Relaxed structures: RbK2NaBr4

Biaxial strain was applied to RbK2NaBr4 in the (001) plane. Positive strain is tensile. Indices refer to the conventional cell of the ordered crystal (P2/m). The atoms and the rest of the lattice relaxed, so that the only stress is the imposed one.

RbK2NaBr4 (P2/m), relaxed in optPBE-vdW (VASP):
{"group": "P2/m", "cell": {"a": 8.042, "b": 4.65, "c": 8.096, "beta": 109.32}, "sites": [["Br", "2m", 0.2382, 0, 0.7301], ["Br", "2n", 0.2485, 0.5, 0.2686], ["K", "1e", 0.5, 0.5, 0], ["K", "1g", 0.5, 0, 0.5], ["Na", "1f", 0, 0.5, 0.5], ["Rb", "1a", 0, 0, 0]]}

RbK2NaBr4 (P2/m), relaxed in r2SCAN+D3(BJ)-ATM (our DFT code):
{"group": "P2/m", "cell": {"a": 7.943, "b": 4.592, "c": 8.0, "beta": 109.31}, "sites": [["Br", "2m", 0.2379, 0, 0.7296], ["Br", "2n", 0.2485, 0.5, 0.2692], ["K", "1e", 0.5, 0.5, 0], ["K", "1g", 0.5, 0, 0.5], ["Na", "1f", 0, 0.5, 0.5], ["Rb", "1a", 0, 0, 0]]}

RbK2NaBr4 (P2/m), -1.5% biaxial strain in the (001) plane, relaxed in r2SCAN (our DFT code):
{"group": "P2/m", "cell": {"a": 7.885, "b": 4.559, "c": 8.152, "beta": 108.79}, "sites": [["Br", "2m", 0.2378, 0, 0.7297], ["Br", "2n", 0.2484, 0.5, 0.2685], ["K", "1e", 0.5, 0.5, 0], ["K", "1g", 0.5, 0, 0.5], ["Na", "1f", 0, 0.5, 0.5], ["Rb", "1a", 0, 0, 0]]}

RbK2NaBr4 (P2/m), -1.5% biaxial strain in the (001) plane, relaxed in PBEsol (our DFT code):
{"group": "P2/m", "cell": {"a": 7.82, "b": 4.521, "c": 8.073, "beta": 108.82}, "sites": [["Br", "2m", 0.238, 0, 0.7304], ["Br", "2n", 0.2484, 0.5, 0.2676], ["K", "1e", 0.5, 0.5, 0], ["K", "1g", 0.5, 0, 0.5], ["Na", "1f", 0, 0.5, 0.5], ["Rb", "1a", 0, 0, 0]]}

RbK2NaBr4 (P2/m), -1.5% biaxial strain in the (001) plane, relaxed in optPBE-vdW (VASP):
{"group": "P2/m", "cell": {"a": 7.921, "b": 4.58, "c": 8.198, "beta": 108.78}, "sites": [["Br", "2m", 0.2377, 0, 0.7298], ["Br", "2n", 0.2485, 0.5, 0.2682], ["K", "1e", 0.5, 0.5, 0], ["K", "1g", 0.5, 0, 0.5], ["Na", "1f", 0, 0.5, 0.5], ["Rb", "1a", 0, 0, 0]]}

RbK2NaBr4 (P2/m), -1.5% biaxial strain in the (001) plane, relaxed in r2SCAN+D3(BJ)-ATM (our DFT code):
{"group": "P2/m", "cell": {"a": 7.824, "b": 4.523, "c": 8.102, "beta": 108.76}, "sites": [["Br", "2m", 0.2374, 0, 0.7293], ["Br", "2n", 0.2484, 0.5, 0.2688], ["K", "1e", 0.5, 0.5, 0], ["K", "1g", 0.5, 0, 0.5], ["Na", "1f", 0, 0.5, 0.5], ["Rb", "1a", 0, 0, 0]]}

RbK2NaBr4 (P2/m), -1.5% biaxial strain in the (001) plane, relaxed in rev-vdW-DF2 (CP2K):
{"group": "P2/m", "cell": {"a": 7.905, "b": 4.57, "c": 8.159, "beta": 108.84}, "sites": [["Br", "2m", 0.2388, 0, 0.7304], ["Br", "2n", 0.2497, 0.5, 0.268], ["K", "1e", 0.5, 0.5, 0], ["K", "1g", 0.5, 0, 0.5], ["Na", "1f", 0, 0.5, 0.5], ["Rb", "1a", 0, 0, 0]]}

RbK2NaBr4 (P2/m), +1.5% biaxial strain in the (001) plane, relaxed in r2SCAN (our DFT code):
{"group": "P2/m", "cell": {"a": 7.956, "b": 4.698, "c": 8.125, "beta": 109.87}, "sites": [["Br", "2m", 0.2695, 0, 0.7612], ["Br", "2n", 0.2694, 0.5, 0.2485], ["K", "1f", 0, 0.5, 0.5], ["K", "1g", 0.5, 0, 0.5], ["Na", "1e", 0.5, 0.5, 0], ["Rb", "1a", 0, 0, 0]]}

RbK2NaBr4 (P2/m), +1.5% biaxial strain in the (001) plane, relaxed in PBEsol (our DFT code):
{"group": "P2/m", "cell": {"a": 7.872, "b": 4.659, "c": 8.058, "beta": 109.93}, "sites": [["Br", "2m", 0.269, 0, 0.7611], ["Br", "2n", 0.2687, 0.5, 0.2485], ["K", "1f", 0, 0.5, 0.5], ["K", "1g", 0.5, 0, 0.5], ["Na", "1e", 0.5, 0.5, 0], ["Rb", "1a", 0, 0, 0]]}

RbK2NaBr4 (P2/m), +1.5% biaxial strain in the (001) plane, relaxed in optPBE-vdW (VASP):
{"group": "P2/m", "cell": {"a": 7.993, "b": 4.719, "c": 8.162, "beta": 109.88}, "sites": [["Br", "2m", 0.2695, 0, 0.7613], ["Br", "2n", 0.2691, 0.5, 0.2486], ["K", "1f", 0, 0.5, 0.5], ["K", "1g", 0.5, 0, 0.5], ["Na", "1e", 0.5, 0.5, 0], ["Rb", "1a", 0, 0, 0]]}

RbK2NaBr4 (P2/m), +1.5% biaxial strain in the (001) plane, relaxed in r2SCAN+D3(BJ)-ATM (our DFT code):
{"group": "P2/m", "cell": {"a": 7.896, "b": 4.661, "c": 8.062, "beta": 109.87}, "sites": [["Br", "2m", 0.27, 0, 0.7616], ["Br", "2n", 0.2697, 0.5, 0.2486], ["K", "1f", 0, 0.5, 0.5], ["K", "1g", 0.5, 0, 0.5], ["Na", "1e", 0.5, 0.5, 0], ["Rb", "1a", 0, 0, 0]]}

RbK2NaBr4 (P2/m), +1.5% biaxial strain in the (001) plane, relaxed in rev-vdW-DF2 (CP2K):
{"group": "P2/m", "cell": {"a": 7.956, "b": 4.709, "c": 8.146, "beta": 109.94}, "sites": [["Br", "2m", 0.2692, 0, 0.7605], ["Br", "2n", 0.2689, 0.5, 0.2499], ["K", "1f", 0, 0.5, 0.5], ["K", "1g", 0.5, 0, 0.5], ["Na", "1e", 0.5, 0.5, 0], ["Rb", "1a", 0, 0, 0]]}

RbK2NaBr4 (P2/m), +3% biaxial strain in the (001) plane, relaxed in r2SCAN (our DFT code):
{"group": "P2/m", "cell": {"a": 7.854, "b": 4.767, "c": 8.245, "beta": 110.45}, "sites": [["Br", "2m", 0.2689, 0, 0.7607], ["Br", "2n", 0.2699, 0.5, 0.2486], ["K", "1f", 0, 0.5, 0.5], ["K", "1g", 0.5, 0, 0.5], ["Na", "1e", 0.5, 0.5, 0], ["Rb", "1a", 0, 0, 0]]}

RbK2NaBr4 (P2/m), +3% biaxial strain in the (001) plane, relaxed in PBEsol (our DFT code):
{"group": "P2/m", "cell": {"a": 7.768, "b": 4.727, "c": 8.177, "beta": 110.51}, "sites": [["Br", "2m", 0.2686, 0, 0.7606], ["Br", "2n", 0.2694, 0.5, 0.2485], ["K", "1f", 0, 0.5, 0.5], ["K", "1g", 0.5, 0, 0.5], ["Na", "1e", 0.5, 0.5, 0], ["Rb", "1a", 0, 0, 0]]}

RbK2NaBr4 (P2/m), +3% biaxial strain in the (001) plane, relaxed in optPBE-vdW (VASP):
{"group": "P2/m", "cell": {"a": 7.887, "b": 4.789, "c": 8.283, "beta": 110.47}, "sites": [["Br", "2m", 0.2691, 0, 0.761], ["Br", "2n", 0.2695, 0.5, 0.2488], ["K", "1f", 0, 0.5, 0.5], ["K", "1g", 0.5, 0, 0.5], ["Na", "1e", 0.5, 0.5, 0], ["Rb", "1a", 0, 0, 0]]}

RbK2NaBr4 (P2/m), +3% biaxial strain in the (001) plane, relaxed in r2SCAN+D3(BJ)-ATM (our DFT code):
{"group": "P2/m", "cell": {"a": 7.789, "b": 4.729, "c": 8.182, "beta": 110.47}, "sites": [["Br", "2m", 0.2695, 0, 0.7611], ["Br", "2n", 0.2702, 0.5, 0.2487], ["K", "1f", 0, 0.5, 0.5], ["K", "1g", 0.5, 0, 0.5], ["Na", "1e", 0.5, 0.5, 0], ["Rb", "1a", 0, 0, 0]]}

RbK2NaBr4 (P2/m), +3% biaxial strain in the (001) plane, relaxed in rev-vdW-DF2 (CP2K):
{"group": "P2/m", "cell": {"a": 7.846, "b": 4.779, "c": 8.266, "beta": 110.5}, "sites": [["Br", "2m", 0.2687, 0, 0.7599], ["Br", "2n", 0.2697, 0.5, 0.2497], ["K", "1f", 0, 0.5, 0.5], ["K", "1g", 0.5, 0, 0.5], ["Na", "1e", 0.5, 0.5, 0], ["Rb", "1a", 0, 0, 0]]}

RbK2NaBr4 (P2/m), +3% biaxial strain in the (001) plane, other dimensions held, relaxed in r2SCAN (our DFT code):
{"group": "P2/m", "cell": {"a": 8.082, "b": 4.767, "c": 8.245, "beta": 109.86}, "sites": [["Br", "2m", 0.2683, 0, 0.7604], ["Br", "2n", 0.2689, 0.5, 0.2484], ["K", "1f", 0, 0.5, 0.5], ["K", "1g", 0.5, 0, 0.5], ["Na", "1e", 0.5, 0.5, 0], ["Rb", "1a", 0, 0, 0]]}

RbK2NaBr4 (P2/m), +3% biaxial strain in the (001) plane, other dimensions held, relaxed in PBEsol (our DFT code):
{"group": "P2/m", "cell": {"a": 8.0, "b": 4.727, "c": 8.177, "beta": 109.9}, "sites": [["Br", "2m", 0.2678, 0, 0.7603], ["Br", "2n", 0.2682, 0.5, 0.2482], ["K", "1f", 0, 0.5, 0.5], ["K", "1g", 0.5, 0, 0.5], ["Na", "1e", 0.5, 0.5, 0], ["Rb", "1a", 0, 0, 0]]}

RbK2NaBr4 (P2/m), +3% biaxial strain in the (001) plane, other dimensions held, relaxed in optPBE-vdW (VASP):
{"group": "P2/m", "cell": {"a": 8.123, "b": 4.789, "c": 8.283, "beta": 109.86}, "sites": [["Br", "2m", 0.2686, 0, 0.7607], ["Br", "2n", 0.2684, 0.5, 0.2486], ["K", "1f", 0, 0.5, 0.5], ["K", "1g", 0.5, 0, 0.5], ["Na", "1e", 0.5, 0.5, 0], ["Rb", "1a", 0, 0, 0]]}

RbK2NaBr4 (P2/m), +3% biaxial strain in the (001) plane, other dimensions held, relaxed in r2SCAN+D3(BJ)-ATM (our DFT code):
{"group": "P2/m", "cell": {"a": 8.027, "b": 4.729, "c": 8.182, "beta": 109.84}, "sites": [["Br", "2m", 0.2689, 0, 0.7608], ["Br", "2n", 0.2691, 0.5, 0.2485], ["K", "1f", 0, 0.5, 0.5], ["K", "1g", 0.5, 0, 0.5], ["Na", "1e", 0.5, 0.5, 0], ["Rb", "1a", 0, 0, 0]]}

RbK2NaBr4 (P2/m), +3% biaxial strain in the (001) plane, other dimensions held, relaxed in rev-vdW-DF2 (CP2K):
{"group": "P2/m", "cell": {"a": 8.087, "b": 4.779, "c": 8.266, "beta": 109.91}, "sites": [["Br", "2m", 0.268, 0, 0.7598], ["Br", "2n", 0.2681, 0.5, 0.2497], ["K", "1f", 0, 0.5, 0.5], ["K", "1g", 0.5, 0, 0.5], ["Na", "1e", 0.5, 0.5, 0], ["Rb", "1a", 0, 0, 0]]}
